Relaxed structures: Pt2Ni6GeSi7

Biaxial strain was applied to Pt2Ni6GeSi7 in the (001) plane. Positive strain is tensile. Indices refer to the conventional cell of the ordered crystal (Pm). The atoms and the rest of the lattice relaxed, so that the only stress is the imposed one.

Pt2Ni6GeSi7 (Pm), relaxed in r2SCAN:
{"group": "Pm", "cell": {"a": 5.261, "b": 3.412, "c": 11.492, "beta": 90.25}, "sites": [["Ge", "1a", 0.192, 0, 0.8057], ["Ni", "1a", 0.0067, 0, 0.0924], ["Ni", "1a", 0.5046, 0, 0.6557], ["Ni", "1a", 0.51, 0, 0.1512], ["Ni", "1b", 0.498, 0.5, 0.3389], ["Ni", "1b", 0.501, 0.5, 0.8531], ["Ni", "1b", 0.9859, 0.5, 0.9132], ["Pt", "1a", 0.9975, 0, 0.5993], ["Pt", "1b", 0.9993, 0.5, 0.396], ["Si", "1a", 0.1891, 0, 0.2768], ["Si", "1a", 0.6602, 0, 0.4564], ["Si", "1a", 0.6802, 0, 0.9621], ["Si", "1b", 0.3194, 0.5, 0.0424], ["Si", "1b", 0.3368, 0.5, 0.5399], ["Si", "1b", 0.8075, 0.5, 0.7207], ["Si", "1b", 0.8118, 0.5, 0.1962]]}

Pt2Ni6GeSi7 (Pm), -1% biaxial strain in the (001) plane, relaxed in PBE:
{"group": "Pm", "cell": {"a": 5.266, "b": 3.398, "c": 11.708, "beta": 90.28}, "sites": [["Ge", "1a", 0.1914, 0, 0.8046], ["Ni", "1a", 0.0083, 0, 0.0928], ["Ni", "1a", 0.505, 0, 0.656], ["Ni", "1a", 0.5109, 0, 0.151], ["Ni", "1b", 0.4972, 0.5, 0.3383], ["Ni", "1b", 0.5013, 0.5, 0.8536], ["Ni", "1b", 0.9848, 0.5, 0.9134], ["Pt", "1a", 0.9979, 0, 0.5987], ["Pt", "1b", 0.9986, 0.5, 0.3961], ["Si", "1a", 0.19, 0, 0.2764], ["Si", "1a", 0.6604, 0, 0.4567], ["Si", "1a", 0.6805, 0, 0.9632], ["Si", "1b", 0.3194, 0.5, 0.0415], ["Si", "1b", 0.3359, 0.5, 0.5394], ["Si", "1b", 0.8063, 0.5, 0.7208], ["Si", "1b", 0.8121, 0.5, 0.1973]]}

Pt2Ni6GeSi7 (Pm), -1% biaxial strain in the (001) plane, relaxed in r2SCAN:
{"group": "Pm", "cell": {"a": 5.209, "b": 3.378, "c": 11.609, "beta": 90.26}, "sites": [["Ge", "1a", 0.1918, 0, 0.8045], ["Ni", "1a", 0.0076, 0, 0.0929], ["Ni", "1a", 0.5047, 0, 0.6556], ["Ni", "1a", 0.5103, 0, 0.1507], ["Ni", "1b", 0.4975, 0.5, 0.3388], ["Ni", "1b", 0.5007, 0.5, 0.854], ["Ni", "1b", 0.9862, 0.5, 0.9128], ["Pt", "1a", 0.9978, 0, 0.5994], ["Pt", "1b", 0.9989, 0.5, 0.3959], ["Si", "1a", 0.1895, 0, 0.276], ["Si", "1a", 0.66, 0, 0.4571], ["Si", "1a", 0.6803, 0, 0.9632], ["Si", "1b", 0.3198, 0.5, 0.0415], ["Si", "1b", 0.3367, 0.5, 0.5391], ["Si", "1b", 0.8064, 0.5, 0.7214], ["Si", "1b", 0.8119, 0.5, 0.1971]]}

Pt2Ni6GeSi7 (Pm), -2% biaxial strain in the (001) plane, relaxed in PBE:
{"group": "Pm", "cell": {"a": 5.213, "b": 3.364, "c": 11.835, "beta": 90.28}, "sites": [["Ge", "1a", 0.1912, 0, 0.8032], ["Ni", "1a", 0.009, 0, 0.0933], ["Ni", "1a", 0.5048, 0, 0.6558], ["Ni", "1a", 0.5111, 0, 0.1504], ["Ni", "1b", 0.4969, 0.5, 0.3381], ["Ni", "1b", 0.5011, 0.5, 0.8546], ["Ni", "1b", 0.9854, 0.5, 0.913], ["Pt", "1a", 0.9978, 0, 0.5988], ["Pt", "1b", 0.9985, 0.5, 0.396], ["Si", "1a", 0.1906, 0, 0.2756], ["Si", "1a", 0.66, 0, 0.4575], ["Si", "1a", 0.6807, 0, 0.9644], ["Si", "1b", 0.3198, 0.5, 0.0406], ["Si", "1b", 0.336, 0.5, 0.5384], ["Si", "1b", 0.8049, 0.5, 0.7217], ["Si", "1b", 0.8122, 0.5, 0.1984]]}

Pt2Ni6GeSi7 (Pm), -2% biaxial strain in the (001) plane, relaxed in r2SCAN:
{"group": "Pm", "cell": {"a": 5.156, "b": 3.344, "c": 11.734, "beta": 90.26}, "sites": [["Ge", "1a", 0.1916, 0, 0.8031], ["Ni", "1a", 0.0084, 0, 0.0934], ["Ni", "1a", 0.5046, 0, 0.6553], ["Ni", "1a", 0.5107, 0, 0.1501], ["Ni", "1b", 0.4971, 0.5, 0.3387], ["Ni", "1b", 0.5003, 0.5, 0.855], ["Ni", "1b", 0.9865, 0.5, 0.9123], ["Pt", "1a", 0.9979, 0, 0.5995], ["Pt", "1b", 0.9986, 0.5, 0.3958], ["Si", "1a", 0.1903, 0, 0.2753], ["Si", "1a", 0.6597, 0, 0.4578], ["Si", "1a", 0.6806, 0, 0.9643], ["Si", "1b", 0.32, 0.5, 0.0406], ["Si", "1b", 0.3367, 0.5, 0.5383], ["Si", "1b", 0.8049, 0.5, 0.7222], ["Si", "1b", 0.812, 0.5, 0.1982]]}

Pt2Ni6GeSi7 (Pm), -3% biaxial strain in the (001) plane, relaxed in PBE:
{"group": "Pm", "cell": {"a": 5.16, "b": 3.33, "c": 11.976, "beta": 90.29}, "sites": [["Ge", "1a", 0.1911, 0, 0.8016], ["Ni", "1a", 0.0097, 0, 0.0941], ["Ni", "1a", 0.5043, 0, 0.6555], ["Ni", "1a", 0.5114, 0, 0.1498], ["Ni", "1b", 0.4969, 0.5, 0.338], ["Ni", "1b", 0.5008, 0.5, 0.8559], ["Ni", "1b", 0.9863, 0.5, 0.9124], ["Pt", "1a", 0.9975, 0, 0.599], ["Pt", "1b", 0.9984, 0.5, 0.3958], ["Si", "1a", 0.1916, 0, 0.2749], ["Si", "1a", 0.6597, 0, 0.4583], ["Si", "1a", 0.6815, 0, 0.9656], ["Si", "1b", 0.3199, 0.5, 0.0398], ["Si", "1b", 0.3359, 0.5, 0.5374], ["Si", "1b", 0.8028, 0.5, 0.7224], ["Si", "1b", 0.8124, 0.5, 0.1997]]}

Pt2Ni6GeSi7 (Pm), -3% biaxial strain in the (001) plane, relaxed in r2SCAN:
{"group": "Pm", "cell": {"a": 5.103, "b": 3.31, "c": 11.871, "beta": 90.28}, "sites": [["Ge", "1a", 0.1917, 0, 0.8015], ["Ni", "1a", 0.0092, 0, 0.0942], ["Ni", "1a", 0.5042, 0, 0.655], ["Ni", "1a", 0.511, 0, 0.1495], ["Ni", "1b", 0.497, 0.5, 0.3385], ["Ni", "1b", 0.5, 0.5, 0.8563], ["Ni", "1b", 0.9872, 0.5, 0.9116], ["Pt", "1a", 0.9978, 0, 0.5996], ["Pt", "1b", 0.9985, 0.5, 0.3955], ["Si", "1a", 0.1915, 0, 0.2747], ["Si", "1a", 0.6595, 0, 0.4585], ["Si", "1a", 0.6814, 0, 0.9655], ["Si", "1b", 0.3199, 0.5, 0.0399], ["Si", "1b", 0.3365, 0.5, 0.5373], ["Si", "1b", 0.8026, 0.5, 0.7229], ["Si", "1b", 0.8121, 0.5, 0.1995]]}

Pt2Ni6GeSi7 (Pm), -3% biaxial strain in the (001) plane, other dimensions held, relaxed in PBE:
{"group": "Pm", "cell": {"a": 5.16, "b": 3.33, "c": 11.588, "beta": 90.27}, "sites": [["Ge", "1a", 0.1879, 0, 0.8046], ["Ni", "1a", 0.0107, 0, 0.0914], ["Ni", "1a", 0.5064, 0, 0.6581], ["Ni", "1a", 0.5136, 0, 0.1515], ["Ni", "1b", 0.4957, 0.5, 0.3366], ["Ni", "1b", 0.4979, 0.5, 0.853], ["Ni", "1b", 0.9831, 0.5, 0.9144], ["Pt", "1a", 0.9999, 0, 0.5984], ["Pt", "1b", 0.997, 0.5, 0.3966], ["Si", "1a", 0.1891, 0, 0.2752], ["Si", "1a", 0.6573, 0, 0.4567], ["Si", "1a", 0.6778, 0, 0.9633], ["Si", "1b", 0.3218, 0.5, 0.0415], ["Si", "1b", 0.3394, 0.5, 0.5395], ["Si", "1b", 0.8072, 0.5, 0.7223], ["Si", "1b", 0.8152, 0.5, 0.1969]]}

Pt2Ni6GeSi7 (Pm), -3% biaxial strain in the (001) plane, other dimensions held, relaxed in r2SCAN:
{"group": "Pm", "cell": {"a": 5.103, "b": 3.31, "c": 11.492, "beta": 90.25}, "sites": [["Ge", "1a", 0.1882, 0, 0.8047], ["Ni", "1a", 0.0101, 0, 0.0915], ["Ni", "1a", 0.5061, 0, 0.6577], ["Ni", "1a", 0.5133, 0, 0.1512], ["Ni", "1b", 0.496, 0.5, 0.3371], ["Ni", "1b", 0.4973, 0.5, 0.8533], ["Ni", "1b", 0.9843, 0.5, 0.9139], ["Pt", "1a", 0.9998, 0, 0.599], ["Pt", "1b", 0.9973, 0.5, 0.3964], ["Si", "1a", 0.1888, 0, 0.2748], ["Si", "1a", 0.6569, 0, 0.4569], ["Si", "1a", 0.6777, 0, 0.9632], ["Si", "1b", 0.322, 0.5, 0.0416], ["Si", "1b", 0.3401, 0.5, 0.5394], ["Si", "1b", 0.8071, 0.5, 0.7228], ["Si", "1b", 0.8149, 0.5, 0.1966]]}
